Relaxed structures: Sc3NiAu2

Films of Sc3NiAu2 with (10-10) faces were cut to different thicknesses. Each has the bulk's composition, and bare surfaces. Indices refer to the conventional cell of the ordered crystal (P-3m1). On the cubic axes of the simpler crystal in which Ni and Au aren't told apart, (10-10) is of the type {211}. The in-plane lattice was held at the bulk's, and all atoms relaxed.

Sc3NiAu2 (P-3m1), relaxed in PBEsol:
{"group": "P-3m1", "cell": {"a": 4.644, "c": 11.448}, "sites": [["Au", "1a", 0, 0, 0], ["Au", "1b", 0, 0, 0.5], ["Au", "2d", "1/3", "2/3", 0.3236], ["Ni", "2d", "1/3", "2/3", 0.8266], ["Sc", "2c", 0, 0, 0.2427], ["Sc", "2d", "1/3", "2/3", 0.0811], ["Sc", "2d", "1/3", "2/3", 0.5905]]}

The (10-10) surface of Sc3NiAu2 (P-3m1), 4.0 Å film, relaxed in r2SCAN:
12
Lattice="4.6787 0 0 0 11.5595 0 0 0 15.6816" pbc="T T F"
Sc 0 0.727 6.449
Au 0 3.827 6.569
Sc 0 6.78 6.607
Ni 0 9.689 7.17
Sc 2.339 2.819 7.75
Au 2.339 0 7.841
Au 2.339 5.78 7.841
Sc 2.339 8.74 7.932
Ni 0 1.87 8.512
Sc 0 4.78 9.074
Au 0 7.732 9.113
Sc 0 10.833 9.233

The (10-10) surface of Sc3NiAu2 (P-3m1), 4.0 Å film, relaxed in PBEsol:
12
Lattice="4.6444 0 0 0 11.4474 0 0 0 15.6816" pbc="T T F"
Sc 0 0.726 6.448
Au 0 3.81 6.6
Sc 0 6.716 6.595
Ni 0 9.599 7.168
Sc 2.322 2.793 7.742
Au 2.322 0 7.841
Au 2.322 5.724 7.841
Sc 2.322 8.654 7.939
Ni 0 1.848 8.514
Sc 0 4.732 9.086
Au 0 7.637 9.082
Sc 0 10.721 9.233

The (10-10) surface of Sc3NiAu2 (P-3m1), 8.0 Å film, relaxed in r2SCAN:
24
Lattice="4.6787 0 0 0 11.5595 0 0 0 19.7041" pbc="T T F"
Sc 0 6.62 6.487
Sc 0 0.593 6.56
Au 0 3.612 6.604
Ni 0 9.368 6.954
Sc 2.339 8.692 7.682
Sc 2.339 2.78 7.769
Au 2.339 5.821 7.888
Au 2.339 11.512 7.942
Ni 0 1.579 8.84
Au 0 7.505 9.104
Sc 0 4.594 9.162
Sc 0 10.419 9.262
Sc 2.339 1.141 10.442
Sc 2.339 6.966 10.542
Au 2.339 4.055 10.6
Ni 2.339 9.981 10.865
Au 0 0.048 11.762
Au 0 5.738 11.816
Sc 0 8.779 11.935
Sc 0 2.867 12.022
Ni 2.339 2.191 12.75
Au 2.339 7.947 13.1
Sc 2.339 10.966 13.144
Sc 2.339 4.94 13.217

The (10-10) surface of Sc3NiAu2 (P-3m1), 8.0 Å film, relaxed in PBEsol:
24
Lattice="4.6444 0 0 0 11.4474 0 0 0 19.7041" pbc="T T F"
Sc 0 6.537 6.499
Sc 0 0.58 6.577
Au 0 3.577 6.63
Ni 0 9.277 6.978
Sc 2.322 8.596 7.706
Sc 2.322 2.744 7.777
Au 2.322 5.748 7.915
Au 2.322 11.391 7.96
Ni 0 1.564 8.851
Au 0 7.409 9.089
Sc 0 4.527 9.167
Sc 0 10.309 9.267
Sc 2.322 1.139 10.437
Sc 2.322 6.92 10.538
Au 2.322 4.039 10.615
Ni 2.322 9.883 10.853
Au 0 0.057 11.744
Au 0 5.7 11.79
Sc 0 8.704 11.927
Sc 0 2.851 11.998
Ni 2.322 2.171 12.726
Au 2.322 7.87 13.074
Sc 2.322 10.867 13.127
Sc 2.322 4.911 13.205

The (10-10) surface of Sc3NiAu2 (P-3m1), 12.1 Å film, relaxed in r2SCAN:
36
Lattice="4.6787 0 0 0 11.5595 0 0 0 23.7265" pbc="T T F"
Sc 0 6.801 6.479
Sc 0 0.786 6.603
Au 0 3.752 6.63
Ni 0 9.536 6.959
Au 2.339 5.886 7.723
Sc 2.339 8.785 7.75
Sc 2.339 2.858 7.79
Au 2.339 0.067 7.892
Ni 0 1.713 9.072
Sc 0 4.751 9.136
Au 0 7.701 9.162
Sc 0 10.541 9.235
Sc 2.339 0.969 10.513
Au 2.339 3.788 10.485
Sc 2.339 6.836 10.489
Ni 2.339 9.535 10.558
Sc 0 2.827 11.836
Au 0 0 11.863
Au 0 5.78 11.863
Sc 0 8.733 11.89
Ni 2.339 2.024 13.169
Sc 2.339 4.723 13.238
Au 2.339 7.772 13.242
Sc 2.339 10.591 13.214
Sc 0 1.019 14.491
Au 0 3.858 14.565
Sc 0 6.808 14.59
Ni 0 9.846 14.654
Au 2.339 11.492 15.834
Sc 2.339 8.702 15.936
Sc 2.339 2.774 15.977
Au 2.339 5.674 16.003
Ni 0 2.023 16.767
Au 0 7.807 17.096
Sc 0 10.774 17.124
Sc 0 4.758 17.247

The (10-10) surface of Sc3NiAu2 (P-3m1), 12.1 Å film, relaxed in PBEsol:
36
Lattice="4.6444 0 0 0 11.4474 0 0 0 23.7265" pbc="T T F"
Sc 0 6.687 6.486
Sc 0 0.74 6.615
Au 0 3.694 6.671
Ni 0 9.415 6.991
Sc 2.322 2.803 7.828
Au 2.322 5.807 7.781
Sc 2.322 8.676 7.766
Au 2.322 0.033 7.922
Ni 0 1.657 9.017
Au 0 7.553 9.119
Sc 0 4.678 9.156
Sc 0 10.415 9.254
Sc 2.322 0.967 10.517
Au 2.322 3.815 10.519
Sc 2.322 6.792 10.497
Ni 2.322 9.54 10.642
Sc 0 2.797 11.848
Au 0 0 11.863
Au 0 5.724 11.863
Sc 0 8.65 11.879
Ni 2.322 1.907 13.084
Sc 2.322 4.656 13.229
Au 2.322 7.632 13.207
Sc 2.322 10.481 13.209
Sc 0 1.033 14.473
Au 0 3.894 14.608
Sc 0 6.77 14.571
Ni 0 9.79 14.71
Au 2.322 11.415 15.805
Au 2.322 5.64 15.945
Sc 2.322 8.644 15.899
Sc 2.322 2.772 15.96
Ni 0 2.032 16.735
Au 0 7.753 17.055
Sc 0 10.707 17.112
Sc 0 4.761 17.241
